Crystal record: HgBi2 (Fmmm)

HgBi2 was derived from RhBi2 (P21/c) by replacing Rh by Hg.

How was it computed?
Structure relaxed by PBEsol in the program GPAW. Relaxed separately: the machine-learned potential MACE-MPA-0 and revPBE (VASP).

Computing times, on virtual CPUs of a shared server
Method | k-points | One run
PBEsol (GPAW) | 5×5×5 | 3.1 min on 8 CPUs
revPBE (VASP) | 5×5×5 | not given
r2SCAN+rVV10 (VASP) | 5×5×5 | not given
HSE06 (VASP) | 3×3×3 | not given
MACE-MPA-0 | n/a | under 1 s on 1 CPU
One run is the wall time to compute the 12-atom cell from scratch, at fixed geometry with those k-points, plus any analysis of its bands, orbitals and charges, which differs between methods.

An atom moved by 1.6 Å as the cell relaxed, so its bonds may not be those that it was built with. The cell's proportions changed by 78% as it relaxed. The density of states is a broadened average over interpolated bands, and can be 20% or more from the value at the Fermi level itself.

Where are the atoms?
Orthorhombic, Fmmm (No. 69), with a = 5.738 Å, b = 9.966 Å, c = 12.350 Å
Hg 8i (0, 0, 0.1212)
Bi 16m (0, 0.332, 0.1246)

What does the calculation predict?
Property | PBEsol | MACE-MPA-0 | revPBE
Formation energy (eV/atom) | 0.038 | 0.034 | n/a
Volume per atom (Å³) | 29.42 | 31.67 | 33.16
Density of states within 0.4 eV of E_F (states/eV per atom) | 0.42 | n/a | 0.38

It has no band gap in PBEsol, and the states at the Fermi level are mainly Bi p.

What is known of its stability?
At 0 K, local-orbital PBE in the program CP2K finds almost no stiffness against one strain. In PBEsol it is unstable against its elements.